Relaxed structures: Ge5SSe3Te

Hydrostatic pressure was applied to Ge5SSe3Te. The atoms and the lattice relaxed at each pressure.

Ge5SSe3Te (R3m), relaxed in HSE06 (our DFT code):
{"group": "R3m", "cell": {"a": 3.948, "c": 52.447}, "sites": [["Ge", "3a", 0, 0, 0.0051], ["Ge", "3a", 0, 0, 0.1993], ["Ge", "3a", 0, 0, 0.4047], ["Ge", "3a", 0, 0, 0.606], ["Ge", "3a", 0, 0, 0.8041], ["S", "3a", 0, 0, 0.4932], ["Se", "3a", 0, 0, 0.0967], ["Se", "3a", 0, 0, 0.2978], ["Se", "3a", 0, 0, 0.6971], ["Te", "3a", 0, 0, 0.8959]]}

Ge5SSe3Te (R3m), relaxed in HSEsol+SOC (our DFT code):
{"group": "R3m", "cell": {"a": 3.918, "c": 50.708}, "sites": [["Ge", "3a", 0, 0, 0.1963], ["Ge", "3a", 0, 0, 0.3944], ["Ge", "3a", 0, 0, 0.5957], ["Ge", "3a", 0, 0, 0.8017], ["Ge", "3a", 0, 0, 0.9953], ["S", "3a", 0, 0, 0.5062], ["Se", "3a", 0, 0, 0.3022], ["Se", "3a", 0, 0, 0.7015], ["Se", "3a", 0, 0, 0.9026], ["Te", "3a", 0, 0, 0.104]]}

Ge5SSe3Te (R3m), at 1.5 GPa, relaxed in r2SCAN (our DFT code):
{"group": "R3m", "cell": {"a": 3.93, "c": 51.407}, "sites": [["Ge", "3a", 0, 0, 0.1961], ["Ge", "3a", 0, 0, 0.3943], ["Ge", "3a", 0, 0, 0.5955], ["Ge", "3a", 0, 0, 0.8011], ["Ge", "3a", 0, 0, 0.9951], ["S", "3a", 0, 0, 0.5066], ["Se", "3a", 0, 0, 0.3026], ["Se", "3a", 0, 0, 0.7018], ["Se", "3a", 0, 0, 0.9029], ["Te", "3a", 0, 0, 0.104]]}

Ge5SSe3Te (R3m), at 1.5 GPa, relaxed in PBEsol (our DFT code):
{"group": "R3m", "cell": {"a": 3.916, "c": 48.728}, "sites": [["Ge", "3a", 0, 0, 0.1972], ["Ge", "3a", 0, 0, 0.3956], ["Ge", "3a", 0, 0, 0.5968], ["Ge", "3a", 0, 0, 0.8036], ["Ge", "3a", 0, 0, 0.9963], ["S", "3a", 0, 0, 0.505], ["Se", "3a", 0, 0, 0.3008], ["Se", "3a", 0, 0, 0.7001], ["Se", "3a", 0, 0, 0.9012], ["Te", "3a", 0, 0, 0.1033]]}

Ge5SSe3Te (R3m), at 1.5 GPa, relaxed in HSE06 (our DFT code):
{"group": "R3m", "cell": {"a": 3.928, "c": 50.904}, "sites": [["Ge", "3a", 0, 0, 0.1963], ["Ge", "3a", 0, 0, 0.3945], ["Ge", "3a", 0, 0, 0.5958], ["Ge", "3a", 0, 0, 0.8015], ["Ge", "3a", 0, 0, 0.9954], ["S", "3a", 0, 0, 0.5062], ["Se", "3a", 0, 0, 0.3023], ["Se", "3a", 0, 0, 0.7016], ["Se", "3a", 0, 0, 0.9027], ["Te", "3a", 0, 0, 0.1039]]}

Ge5SSe3Te (R3m), at 1.5 GPa, relaxed in HSEsol+SOC (our DFT code):
{"group": "R3m", "cell": {"a": 3.897, "c": 49.684}, "sites": [["Ge", "3a", 0, 0, 0.0044], ["Ge", "3a", 0, 0, 0.1977], ["Ge", "3a", 0, 0, 0.4039], ["Ge", "3a", 0, 0, 0.6052], ["Ge", "3a", 0, 0, 0.8034], ["S", "3a", 0, 0, 0.4942], ["Se", "3a", 0, 0, 0.0978], ["Se", "3a", 0, 0, 0.2989], ["Se", "3a", 0, 0, 0.6982], ["Te", "3a", 0, 0, 0.8963]]}

Ge5SSe3Te (R3m), at 3 GPa, relaxed in r2SCAN (our DFT code):
{"group": "R3m", "cell": {"a": 3.91, "c": 50.191}, "sites": [["Ge", "3a", 0, 0, 0.0045], ["Ge", "3a", 0, 0, 0.1982], ["Ge", "3a", 0, 0, 0.4041], ["Ge", "3a", 0, 0, 0.6053], ["Ge", "3a", 0, 0, 0.8035], ["S", "3a", 0, 0, 0.4939], ["Se", "3a", 0, 0, 0.0976], ["Se", "3a", 0, 0, 0.2987], ["Se", "3a", 0, 0, 0.698], ["Te", "3a", 0, 0, 0.8963]]}

Ge5SSe3Te (R3m), at 3 GPa, relaxed in PBEsol (our DFT code):
{"group": "R3m", "cell": {"a": 3.894, "c": 48.059}, "sites": [["Ge", "3a", 0, 0, 0.1976], ["Ge", "3a", 0, 0, 0.396], ["Ge", "3a", 0, 0, 0.5971], ["Ge", "3a", 0, 0, 0.8042], ["Ge", "3a", 0, 0, 0.9967], ["S", "3a", 0, 0, 0.5046], ["Se", "3a", 0, 0, 0.3004], ["Se", "3a", 0, 0, 0.6997], ["Se", "3a", 0, 0, 0.9007], ["Te", "3a", 0, 0, 0.1031]]}

Ge5SSe3Te (R3m), at 3 GPa, relaxed in HSE06 (our DFT code):
{"group": "R3m", "cell": {"a": 3.908, "c": 49.85}, "sites": [["Ge", "3a", 0, 0, 0.0043], ["Ge", "3a", 0, 0, 0.1978], ["Ge", "3a", 0, 0, 0.4039], ["Ge", "3a", 0, 0, 0.6051], ["Ge", "3a", 0, 0, 0.8034], ["S", "3a", 0, 0, 0.4943], ["Se", "3a", 0, 0, 0.0978], ["Se", "3a", 0, 0, 0.2988], ["Se", "3a", 0, 0, 0.6982], ["Te", "3a", 0, 0, 0.8964]]}

Ge5SSe3Te (R3m), at 3 GPa, relaxed in HSEsol+SOC (our DFT code):
{"group": "R3m", "cell": {"a": 3.877, "c": 48.891}, "sites": [["Ge", "3a", 0, 0, 0.1969], ["Ge", "3a", 0, 0, 0.3951], ["Ge", "3a", 0, 0, 0.5964], ["Ge", "3a", 0, 0, 0.8028], ["Ge", "3a", 0, 0, 0.9959], ["S", "3a", 0, 0, 0.5055], ["Se", "3a", 0, 0, 0.3014], ["Se", "3a", 0, 0, 0.7007], ["Se", "3a", 0, 0, 0.9018], ["Te", "3a", 0, 0, 0.1035]]}

Ge5SSe3Te (R3m), at 6 GPa, relaxed in r2SCAN (our DFT code):
{"group": "R3m", "cell": {"a": 3.873, "c": 48.601}, "sites": [["Ge", "3a", 0, 0, 0.0039], ["Ge", "3a", 0, 0, 0.1971], ["Ge", "3a", 0, 0, 0.4035], ["Ge", "3a", 0, 0, 0.6047], ["Ge", "3a", 0, 0, 0.8029], ["S", "3a", 0, 0, 0.4946], ["Se", "3a", 0, 0, 0.0984], ["Se", "3a", 0, 0, 0.2995], ["Se", "3a", 0, 0, 0.6987], ["Te", "3a", 0, 0, 0.8966]]}

Ge5SSe3Te (R3m), at 6 GPa, relaxed in PBEsol (our DFT code):
{"group": "R3m", "cell": {"a": 3.853, "c": 47.054}, "sites": [["Ge", "3a", 0, 0, 0.1984], ["Ge", "3a", 0, 0, 0.3968], ["Ge", "3a", 0, 0, 0.5979], ["Ge", "3a", 0, 0, 0.8053], ["Ge", "3a", 0, 0, 0.9974], ["S", "3a", 0, 0, 0.5037], ["Se", "3a", 0, 0, 0.2994], ["Se", "3a", 0, 0, 0.6987], ["Se", "3a", 0, 0, 0.8998], ["Te", "3a", 0, 0, 0.1026]]}

Ge5SSe3Te (R3m), at 6 GPa, relaxed in HSE06 (our DFT code):
{"group": "R3m", "cell": {"a": 3.869, "c": 48.434}, "sites": [["Ge", "3a", 0, 0, 0.1971], ["Ge", "3a", 0, 0, 0.3954], ["Ge", "3a", 0, 0, 0.5966], ["Ge", "3a", 0, 0, 0.8031], ["Ge", "3a", 0, 0, 0.9962], ["S", "3a", 0, 0, 0.5052], ["Se", "3a", 0, 0, 0.3011], ["Se", "3a", 0, 0, 0.7004], ["Se", "3a", 0, 0, 0.9015], ["Te", "3a", 0, 0, 0.1033]]}

Ge5SSe3Te (R3m), at 6 GPa, relaxed in HSEsol+SOC (our DFT code):
{"group": "R3m", "cell": {"a": 3.84, "c": 47.708}, "sites": [["Ge", "3a", 0, 0, 0.0036], ["Ge", "3a", 0, 0, 0.1964], ["Ge", "3a", 0, 0, 0.4032], ["Ge", "3a", 0, 0, 0.6044], ["Ge", "3a", 0, 0, 0.8026], ["S", "3a", 0, 0, 0.4951], ["Se", "3a", 0, 0, 0.0989], ["Se", "3a", 0, 0, 0.3], ["Se", "3a", 0, 0, 0.6993], ["Te", "3a", 0, 0, 0.8968]]}

Ge5SSe3Te (R3m), at 6 GPa, relaxed in LDA (CP2K):
{"group": "R3m", "cell": {"a": 3.828, "c": 47.065}, "sites": [["Ge", "3a", 0, 0, 0.0033], ["Ge", "3a", 0, 0, 0.1954], ["Ge", "3a", 0, 0, 0.4028], ["Ge", "3a", 0, 0, 0.604], ["Ge", "3a", 0, 0, 0.8021], ["S", "3a", 0, 0, 0.4955], ["Se", "3a", 0, 0, 0.0995], ["Se", "3a", 0, 0, 0.3007], ["Se", "3a", 0, 0, 0.6999], ["Te", "3a", 0, 0, 0.8968]]}
